Relaxed structures: InSn2

The outermost plane of Sn on both faces of a (001) film of InSn2 was replaced by Si, Sb or Pb. The film has 3 atoms in its cell. They relaxed, at the in-plane lattice that an earlier step gave it.

A (001) film of InSn2, about 7 Å thick, relaxed in PBEsol (our DFT code):
3
Lattice="3.27 0 0 0 3.27 0 0 0 17.9128" pbc="T T F"
Sn 0 0 6.566
In 1.635 1.635 8.956
Sn 0 0 11.347

A (001) film of InSn2, about 7 Å thick, relaxed in PBEsol+SOC (VASP):
3
Lattice="3.27 0 0 0 3.27 0 0 0 17.9128" pbc="T T F"
Sn 0 0 6.565
In 1.635 1.635 8.956
Sn 0 0 11.347

A (001) film of InSn2, about 7 Å thick, relaxed in vdW-DF3-opt1 (Quantum ESPRESSO):
3
Lattice="3.27 0 0 0 3.27 0 0 0 17.9128" pbc="T T F"
Sn 0 0 6.541
In 1.635 1.635 8.956
Sn 0 0 11.371

A (001) film of InSn2, about 7 Å thick, relaxed in r2SCAN (GPAW):
3
Lattice="3.27 0 0 0 3.27 0 0 0 17.9128" pbc="T T F"
Sn 0 0 6.532
In 1.635 1.635 8.956
Sn 0 0 11.381

A (001) film of InSn2, about 7 Å thick, with Si for the outermost Sn, relaxed in PBEsol (our DFT code):
3
Lattice="3.27 0 0 0 3.27 0 0 0 17.7805" pbc="T T F"
Si 0 0 7.205
In 1.635 1.635 8.89
Si 0 0 10.575

A (001) film of InSn2, about 7 Å thick, with Si for the outermost Sn, relaxed in PBEsol+SOC (VASP):
3
Lattice="3.27 0 0 0 3.27 0 0 0 17.7805" pbc="T T F"
Si 0 0 7.206
In 1.635 1.635 8.89
Si 0 0 10.574

A (001) film of InSn2, about 7 Å thick, with Si for the outermost Sn, relaxed in vdW-DF3-opt1 (Quantum ESPRESSO):
3
Lattice="3.27 0 0 0 3.27 0 0 0 17.7805" pbc="T T F"
Si 0 0 7.175
In 1.635 1.635 8.89
Si 0 0 10.605

A (001) film of InSn2, about 7 Å thick, with Sb for the outermost Sn, relaxed in PBEsol (our DFT code):
3
Lattice="3.27 0 0 0 3.27 0 0 0 17.7805" pbc="T T F"
Sb 0 0 6.563
In 1.635 1.635 8.89
Sb 0 0 11.217

A (001) film of InSn2, about 7 Å thick, with Sb for the outermost Sn, relaxed in PBEsol+SOC (VASP):
3
Lattice="3.27 0 0 0 3.27 0 0 0 17.7805" pbc="T T F"
Sb 0 0 6.553
In 1.635 1.635 8.89
Sb 0 0 11.227

A (001) film of InSn2, about 7 Å thick, with Sb for the outermost Sn, relaxed in vdW-DF3-opt1 (Quantum ESPRESSO):
3
Lattice="3.27 0 0 0 3.27 0 0 0 17.7805" pbc="T T F"
Sb 0 0 6.513
In 1.635 1.635 8.89
Sb 0 0 11.267

A (001) film of InSn2, about 7 Å thick, with Sb for the outermost Sn, relaxed in r2SCAN (GPAW):
3
Lattice="3.27 0 0 0 3.27 0 0 0 17.7805" pbc="T T F"
Sb 0 0 6.537
In 1.635 1.635 8.89
Sb 0 0 11.243

A (001) film of InSn2, about 7 Å thick, with Pb for the outermost Sn, relaxed in PBEsol (our DFT code):
3
Lattice="3.27 0 0 0 3.27 0 0 0 17.7805" pbc="T T F"
Pb 0 0 6.437
In 1.635 1.635 8.89
Pb 0 0 11.343

A (001) film of InSn2, about 7 Å thick, with Pb for the outermost Sn, relaxed in PBEsol+SOC (VASP):
3
Lattice="3.27 0 0 0 3.27 0 0 0 17.7805" pbc="T T F"
Pb 0 0 6.42
In 1.635 1.635 8.89
Pb 0 0 11.361

A (001) film of InSn2, about 7 Å thick, with Pb for the outermost Sn, relaxed in vdW-DF3-opt1 (Quantum ESPRESSO):
3
Lattice="3.27 0 0 0 3.27 0 0 0 17.7805" pbc="T T F"
Pb 0 0 6.417
In 1.635 1.635 8.89
Pb 0 0 11.364

A (001) film of InSn2, about 7 Å thick, with Pb for the outermost Sn, relaxed in r2SCAN (GPAW):
3
Lattice="3.27 0 0 0 3.27 0 0 0 17.7805" pbc="T T F"
Pb 0 0 6.396
In 1.635 1.635 8.89
Pb 0 0 11.384
